Relaxed structures: BaPdP

One point defect at a time was put into BaPdP: Pd-on-P antisite; Pd vacancy; Ba interstitial. The perfect cell has 24 atoms. Its lattice was held, and the atoms relaxed.

A neutral Pd-on-P antisite in BaPdP (P-6m2), 24-atom cell, relaxed in r2SCAN:
{"group": "P-6m2", "cell": {"a": 8.412, "c": 9.564}, "sites": [["Ba", "2i", "2/3", "1/3", 0.2607], ["Ba", "6n", 0.1663, 0.3325, 0.2525], ["P", "1b", 0, 0, 0.5], ["P", "3j", 0.0067, 0.5033, 0], ["P", "3k", 0.0016, 0.5008, 0.5], ["Pd", "1a", 0, 0, 0], ["Pd", "1c", "1/3", "2/3", 0], ["Pd", "1d", "1/3", "2/3", 0.5], ["Pd", "3j", 0.3639, 0.182, 0], ["Pd", "3k", 0.3324, 0.1662, 0.5]]}

A neutral Pd-on-P antisite in BaPdP (P-6m2), 24-atom cell, relaxed in PBEsol:
{"group": "P-6m2", "cell": {"a": 8.307, "c": 9.447}, "sites": [["Ba", "2i", "2/3", "1/3", 0.2593], ["Ba", "6n", 0.1658, 0.3317, 0.2511], ["P", "1b", 0, 0, 0.5], ["P", "3j", 0.007, 0.5035, 0], ["P", "3k", 0.0015, 0.5007, 0.5], ["Pd", "1a", 0, 0, 0], ["Pd", "1c", "1/3", "2/3", 0], ["Pd", "1d", "1/3", "2/3", 0.5], ["Pd", "3j", 0.3633, 0.1816, 0], ["Pd", "3k", 0.3327, 0.1664, 0.5]]}

A neutral Pd vacancy in BaPdP (P-6m2), 24-atom cell, relaxed in r2SCAN:
{"group": "P-6m2", "cell": {"a": 8.412, "c": 9.564}, "sites": [["Ba", "2h", "1/3", "2/3", 0.2602], ["Ba", "6n", 0.3308, 0.1654, 0.2482], ["P", "1e", "2/3", "1/3", 0], ["P", "1f", "2/3", "1/3", 0.5], ["P", "3j", 0.1805, 0.361, 0], ["P", "3k", 0.1654, 0.3307, 0.5], ["Pd", "1b", 0, 0, 0.5], ["Pd", "3j", 0.0007, 0.5003, 0], ["Pd", "3k", 0.5013, 0.0027, 0.5]]}

A neutral Pd vacancy in BaPdP (P-6m2), 24-atom cell, relaxed in PBEsol:
{"group": "P-6m2", "cell": {"a": 8.307, "c": 9.447}, "sites": [["Ba", "2h", "1/3", "2/3", 0.2585], ["Ba", "6n", 0.3299, 0.1649, 0.2473], ["P", "1e", "2/3", "1/3", 0], ["P", "1f", "2/3", "1/3", 0.5], ["P", "3j", 0.1795, 0.359, 0], ["P", "3k", 0.1657, 0.3313, 0.5], ["Pd", "1b", 0, 0, 0.5], ["Pd", "3j", 0.5008, 0.0015, 0], ["Pd", "3k", 0.5012, 0.0023, 0.5]]}

A neutral Ba interstitial in BaPdP (P-6m2), 24-atom cell, relaxed in r2SCAN:
25
Lattice="8.4117 0 0 -4.2058 7.2847 0 0 0 9.5639" pbc="T T T"
Ba 2.049 3.51 0.057
Ba -0.057 7.159 0.058
P -0.284 4.595 1.951
P 6.329 1.314 2.282
P 4.386 4.679 2.281
Pd 4.014 7.078 2.4
Pd 4.159 2.304 2.513
Pd 0.056 2.389 2.468
Pd -2.025 5.993 2.468
P 2.082 1.105 2.647
Ba 1.749 5.769 3.546
Ba 6.26 3.518 4.766
Ba 3.803 0.072 5.222
Ba 2.048 3.112 5.222
Ba -4.085 7.258 5.273
P 6.188 1.068 7.071
P -0.058 4.726 7.066
P 4.104 4.679 7.07
Pd 1.985 5.905 7.073
Pd -0.133 2.344 7.302
Pd 4.155 2.302 7.323
Pd -2.159 5.852 7.302
P 2.038 1.079 7.558
Ba 4.004 7.07 9.215
Ba 6.171 3.465 9.412

A neutral Ba interstitial in BaPdP (P-6m2), 24-atom cell, relaxed in PBEsol:
25
Lattice="8.3075 0 0 -4.1537 7.1945 0 0 0 9.4469" pbc="T T T"
Ba 2.033 3.475 0.06
Ba -0.045 7.074 0.06
P -0.279 4.54 1.899
P 6.251 1.308 2.243
P 4.342 4.617 2.242
Pd 0.064 2.37 2.448
Pd -1.987 5.921 2.447
Pd 3.958 6.986 2.368
Pd 4.11 2.278 2.501
P 2.06 1.094 2.611
Ba 1.722 5.694 3.526
Ba 6.188 3.477 4.711
Ba 3.741 0.068 5.161
Ba 2.013 3.061 5.161
Ba -4.021 7.175 5.207
P 6.112 1.054 6.963
P 4.052 4.622 6.963
P -0.06 4.665 6.992
Pd 1.961 5.832 6.968
Pd -0.132 2.307 7.227
Pd 4.102 2.272 7.235
Pd -2.138 5.783 7.227
P 2.01 1.064 7.489
Ba 3.933 6.971 9.093
Ba 6.089 3.419 9.284
